Relaxed structures: AgInFe4O8

One point defect at a time was put into AgInFe4O8: O vacancy (next to 1 Ag and 3 Fe); O interstitial. The perfect cell has 28 atoms. Its lattice was held, and the atoms relaxed.

AgInFe4O8 (I-4m2), spin-polarized, relaxed in PBEsol (VASP):
{"group": "I-4m2", "cell": {"a": 6.003, "c": 8.875}, "sites": [["Ag", "2d", 0, 0.5, 0.75], ["Fe", "8i", 0, 0.2446, 0.3782], ["In", "2a", 0, 0, 0], ["O", "8i", 0, 0.2133, 0.604], ["O", "8i", 0, 0.2793, 0.1393]]}

A neutral O vacancy (next to 1 Ag and 3 Fe) in AgInFe4O8 (I-4m2), 28-atom cell, spin-polarized, relaxed in PBEsol (VASP):
27
Lattice="0 4.245 -4.245 0 4.2451 4.2451 8.875 0 0" pbc="T T T"
Ag 6.75 2.17 -2.075
O 7.626 5.372 -1.227
O 1.299 3.122 -1.123
Fe 5.469 5.267 -1.05
Fe 3.244 3.258 -0.987
O 5.263 3.303 -0.942
O 3.459 5.256 -0.915
In 0.014 4.263 0.018
O 1.097 0.826 0.826
O 8.21 7.466 0.798
O 5.374 5.18 0.935
Fe 1.149 7.445 0.93
Fe 7.783 0.983 0.983
Fe 5.469 3.195 1.022
O 3.459 3.33 1.011
Fe 3.377 5.282 1.037
O 5.72 1.127 1.127
O 7.626 3.018 1.127
O 3.101 7.323 1.157
O 1.218 5.498 1.253
Ag 1.839 2.522 2.522
O 5.719 3.064 3.064
O 3.101 5.402 3.078
Fe 7.765 3.16 3.16
O 8.21 5.043 3.221
Fe 1.149 5.175 3.2
In 4.398 4.227 4.227

A neutral O interstitial in AgInFe4O8 (I-4m2), 28-atom cell, spin-polarized, relaxed in PBEsol (VASP):
29
Lattice="0 4.245 -4.245 0 4.2451 4.2451 8.875 0 0" pbc="T T T"
O 8.083 3.418 -3.197
O 3.29 3.194 -2.865
Ag 6.725 2.099 -1.993
O 3.514 1.553 -1.196
O 7.276 5.306 -1.196
O 1.427 3.146 -1.107
Fe 5.482 5.346 -1.115
Fe 1.283 1.14 -0.981
Fe 3.443 3.372 -1
O 5.302 3.476 -1
Fe 7.768 7.315 -1.006
O 3.619 5.312 -0.938
O 0.515 6.359 -0.712
In 4.332 0.047 -0.026
In 0.07 4.369 -0.004
O 0.999 1.018 0.814
O 5.452 5.15 0.822
Fe 7.776 1.014 0.928
O 3.548 3.359 0.851
Fe 1.223 7.38 0.903
O 5.647 1.223 1.148
O 7.686 3.018 1.086
Fe 5.606 3.232 1.069
Fe 3.48 5.373 1.064
O 1.459 5.376 1.4
Ag 2.045 2.332 2.017
O 5.675 3.106 3.088
O 8.198 4.983 3.195
O 2.212 3.819 3.475
